Relaxed structures: Zr3S2Se4

In Zr3S2Se4, one S atom in 8 (site 2 of 2) was replaced by As, Br or Sb. All runs used one cell of 36 atoms, in which the atoms and the lattice relaxed.

Zr3S2Se4 (R3), relaxed in PBE+D3(BJ):
{"group": "R3", "cell": {"a": 6.413, "c": 17.867}, "sites": [["S", "3a", 0, 0, 0.082], ["S", "3a", 0, 0, 0.7488], ["Se", "3a", 0, 0, 0.4251], ["Se", "9b", 0.0031, 0.6673, 0.9117], ["Zr", "9b", 0.0001, 0.3371, 0.3364]]}

Zr3S2Se4 (R3), relaxed in r2SCAN+D3(BJ)-ATM:
{"group": "R3", "cell": {"a": 6.497, "c": 18.374}, "sites": [["S", "3a", 0, 0, 0.255], ["S", "3a", 0, 0, 0.9217], ["Se", "3a", 0, 0, 0.5788], ["Se", "9b", 0.0004, 0.6697, 0.751], ["Zr", "9b", 0.0037, 0.3334, 0.9972]]}

As substituting for S (site 2 of 2) in Zr3S2Se4 (R3), 1 in 8, relaxed in PBE+D3(BJ):
{"group": "R3", "cell": {"a": 12.793, "c": 17.808}, "sites": [["As", "3a", 0, 0, 0.9062], ["S", "3a", 0, 0, 0.2512], ["S", "9b", 0.0003, 0.5006, 0.9179], ["S", "9b", 0.001, 0.4998, 0.2506], ["Se", "3a", 0, 0, 0.5749], ["Se", "9b", 0.0014, 0.6677, 0.0896], ["Se", "9b", 0.0015, 0.1685, 0.0892], ["Se", "9b", 0.1647, 0.0003, 0.7562], ["Se", "9b", 0.1662, 0.4983, 0.0895], ["Se", "9b", 0.1665, 0.3347, 0.9079], ["Zr", "9b", 0.0003, 0.3315, 0.6636], ["Zr", "9b", 0.0007, 0.8312, 0.6638], ["Zr", "9b", 0.0012, 0.8347, 0.3309], ["Zr", "9b", 0.1656, 0.1635, 0.9967]]}

As substituting for S (site 2 of 2) in Zr3S2Se4 (R3), 1 in 8, relaxed in r2SCAN+D3(BJ)-ATM:
{"group": "R3", "cell": {"a": 12.979, "c": 18.305}, "sites": [["As", "3a", 0, 0, 0.9109], ["S", "3a", 0, 0, 0.2552], ["S", "9b", 0.0001, 0.5005, 0.9217], ["S", "9b", 0.0014, 0.5001, 0.2545], ["Se", "3a", 0, 0, 0.579], ["Se", "9b", 0.0015, 0.6675, 0.0855], ["Se", "9b", 0.0015, 0.1685, 0.0849], ["Se", "9b", 0.1651, 0.0001, 0.7521], ["Se", "9b", 0.1663, 0.4982, 0.0855], ["Se", "9b", 0.1668, 0.3351, 0.9119], ["Zr", "9b", 0.0003, 0.3316, 0.6637], ["Zr", "9b", 0.0006, 0.8313, 0.6642], ["Zr", "9b", 0.0015, 0.8348, 0.3311], ["Zr", "9b", 0.1652, 0.1633, 0.9966]]}

Br substituting for S (site 2 of 2) in Zr3S2Se4 (R3), 1 in 8, relaxed in PBE+D3(BJ):
{"group": "R3", "cell": {"a": 12.805, "c": 18.007}, "sites": [["Br", "3a", 0, 0, 0.9089], ["S", "3a", 0, 0, 0.2494], ["S", "9b", 0.0003, 0.4983, 0.9172], ["S", "9b", 0.1656, 0.8312, 0.5855], ["Se", "3a", 0, 0, 0.5729], ["Se", "9b", 0.0002, 0.166, 0.7537], ["Se", "9b", 0.001, 0.5023, 0.5759], ["Se", "9b", 0.0012, 0.6632, 0.09], ["Se", "9b", 0.0012, 0.1665, 0.0879], ["Se", "9b", 0.1668, 0.4984, 0.0877], ["Zr", "9b", 0.0005, 0.3349, 0.3303], ["Zr", "9b", 0.0042, 0.8383, 0.3296], ["Zr", "9b", 0.1579, 0.6683, 0.6694], ["Zr", "9b", 0.1676, 0.6688, 0.329]]}

Br substituting for S (site 2 of 2) in Zr3S2Se4 (R3), 1 in 8, relaxed in r2SCAN+D3(BJ)-ATM:
{"group": "R3", "cell": {"a": 12.982, "c": 18.49}, "sites": [["Br", "3a", 0, 0, 0.9117], ["S", "3a", 0, 0, 0.2531], ["S", "9b", 0.0002, 0.4984, 0.9211], ["S", "9b", 0.1655, 0.8314, 0.5892], ["Se", "3a", 0, 0, 0.5768], ["Se", "9b", 0.0002, 0.1656, 0.75], ["Se", "9b", 0.0009, 0.5021, 0.5799], ["Se", "9b", 0.0012, 0.6635, 0.0861], ["Se", "9b", 0.0012, 0.1662, 0.0837], ["Se", "9b", 0.1669, 0.4984, 0.0839], ["Zr", "9b", 0.0007, 0.3351, 0.3307], ["Zr", "9b", 0.0041, 0.8383, 0.3298], ["Zr", "9b", 0.1574, 0.6682, 0.6694], ["Zr", "9b", 0.1676, 0.1655, 0.6626]]}

Sb substituting for S (site 2 of 2) in Zr3S2Se4 (R3), 1 in 8, relaxed in PBE+D3(BJ):
{"group": "R3", "cell": {"a": 12.804, "c": 17.915}, "sites": [["S", "3a", 0, 0, 0.2512], ["S", "9b", 0.001, 0.5004, 0.9179], ["S", "9b", 0.1668, 0.3347, 0.5851], ["Sb", "3a", 0, 0, 0.8937], ["Se", "3a", 0, 0, 0.5737], ["Se", "9b", 0.0004, 0.4998, 0.5758], ["Se", "9b", 0.0006, 0.6642, 0.0899], ["Se", "9b", 0.0015, 0.1693, 0.0901], ["Se", "9b", 0.1638, 0.0004, 0.7546], ["Se", "9b", 0.1665, 0.4984, 0.0889], ["Zr", "9b", 0.0006, 0.8315, 0.6621], ["Zr", "9b", 0.0013, 0.8352, 0.3308], ["Zr", "9b", 0.0017, 0.3348, 0.3303], ["Zr", "9b", 0.166, 0.6689, 0.6684]]}

Sb substituting for S (site 2 of 2) in Zr3S2Se4 (R3), 1 in 8, relaxed in r2SCAN+D3(BJ)-ATM:
{"group": "R3", "cell": {"a": 13.016, "c": 18.344}, "sites": [["S", "3a", 0, 0, 0.2555], ["S", "9b", 0.0004, 0.4994, 0.2556], ["S", "9b", 0.0008, 0.5004, 0.9219], ["Sb", "3a", 0, 0, 0.8974], ["Se", "3a", 0, 0, 0.5782], ["Se", "9b", 0.0001, 0.1642, 0.7511], ["Se", "9b", 0.0008, 0.6643, 0.0857], ["Se", "9b", 0.0015, 0.1683, 0.0851], ["Se", "9b", 0.1664, 0.498, 0.0853], ["Se", "9b", 0.1668, 0.3347, 0.9129], ["Zr", "9b", 0.0004, 0.8315, 0.6629], ["Zr", "9b", 0.0014, 0.8354, 0.3314], ["Zr", "9b", 0.0018, 0.3346, 0.3304], ["Zr", "9b", 0.1658, 0.6688, 0.6673]]}
